Relaxed structures: Hf2Te3S3

One point defect at a time was put into a sheet of strained Hf2Te3S3: Te-on-S antisite (site 1 of 3); Te-on-S antisite (site 3 of 3); Hf vacancy (7-fold site). The perfect cell has 32 atoms. Its lattice was held, and the atoms relaxed.

A neutral Te-on-S antisite (site 1 of 3) in a sheet of Hf2Te3S3, under +1% of biaxial strain in its plane, 32-atom cell, relaxed in PBEsol:
32
Lattice="7.4265 5.962 0 -7.4265 5.962 0 0 0 19.4294" pbc="T T F"
Te 0 8.433 6.213
S 0 1.766 6.352
S -3.787 7.938 6.45
S 3.787 7.938 6.45
S -3.713 5.859 6.661
S 3.713 5.859 6.661
S 0 6.021 6.668
S 0 11.632 6.761
Hf -5.594 6.908 8.033
Hf 5.594 6.908 8.033
Hf -1.907 7.033 8.022
Hf 1.907 7.033 8.022
S -1.851 4.777 9.235
S 1.851 4.777 9.235
S -5.553 4.681 9.254
S 5.553 4.681 9.254
Te 0 1.768 10.073
Te -3.751 7.726 10.102
Te 0 7.743 10.083
Te 3.751 7.726 10.102
Hf -3.701 4.835 11.008
Hf 3.701 4.835 11.008
Hf 0 4.865 10.994
Hf 0 10.764 11
Te -1.844 3.375 12.773
Te 1.844 3.375 12.773
Te -5.577 6.192 12.843
Te 5.577 6.192 12.843
Te -1.864 9.327 12.785
Te 1.864 9.327 12.785
Te -1.854 6.207 12.857
Te 1.854 6.207 12.857

A neutral Te-on-S antisite (site 3 of 3) in a sheet of Hf2Te3S3, under +1% of biaxial strain in its plane, 32-atom cell, relaxed in PBEsol:
32
Lattice="7.4265 5.962 0 -7.4265 5.962 0 0 0 19.4294" pbc="T T F"
S -0.023 0.161 6.515
S -0.068 2.259 6.514
S -3.691 6.123 6.515
S -0.037 8.097 6.49
S 3.751 8.097 6.49
S -3.645 8.221 6.514
S 0.057 6.014 6.686
S 3.657 6.014 6.686
Hf -5.57 7.149 7.892
Hf -1.847 7.046 8.038
Hf 5.56 7.046 8.038
Hf 1.857 7.23 8.043
Te 1.857 10.355 8.873
S -1.84 4.717 9.207
S 5.553 4.717 9.207
S 1.857 4.826 9.234
Te 0.04 1.641 10.097
Te -3.753 7.603 10.097
Te -0.035 7.657 10.175
Te 3.748 7.657 10.175
Hf 0.008 4.757 10.987
Hf 3.705 4.757 10.987
Hf -3.644 4.669 11.058
Hf -0.07 10.631 11.058
Te -1.798 3.26 12.813
Te 1.857 3.273 12.755
Te -5.57 6.053 12.792
Te -1.915 9.222 12.813
Te 1.857 9.207 12.817
Te -1.847 6.104 12.868
Te 1.857 6.076 12.888
Te 5.56 6.104 12.868

A neutral Hf vacancy (7-fold site) in a sheet of Hf2Te3S3, under +1% of biaxial strain in its plane, 32-atom cell, relaxed in PBEsol:
31
Lattice="7.4265 5.962 0 -7.4265 5.962 0 0 0 19.4294" pbc="T T F"
S 0.024 1.754 6.304
S -3.737 7.716 6.304
S -0.072 6.419 6.518
S 3.785 6.419 6.518
S -3.781 5.638 6.562
S 0.068 11.6 6.562
S -0.019 8.193 7.544
S 3.732 8.193 7.544
Hf -5.57 6.876 7.93
Hf -2.032 6.741 7.995
Hf 5.746 6.741 7.995
S -1.905 4.597 9.195
S 5.618 4.597 9.195
S 1.857 4.712 9.152
S -5.57 4.728 9.273
Te 0.038 1.775 10.01
Te -3.751 7.737 10.01
Te 0.147 7.722 10.065
Te 3.566 7.722 10.065
Hf 0.06 4.769 10.811
Hf 3.654 4.769 10.811
Hf -3.709 4.876 10.998
Hf -0.005 10.838 10.998
Te -1.842 3.393 12.706
Te 1.857 3.41 12.747
Te -1.74 6.253 12.707
Te 1.857 6.255 12.65
Te 5.454 6.253 12.707
Te -1.872 9.355 12.706
Te -5.57 6.288 12.81
Te 1.857 9.398 12.774
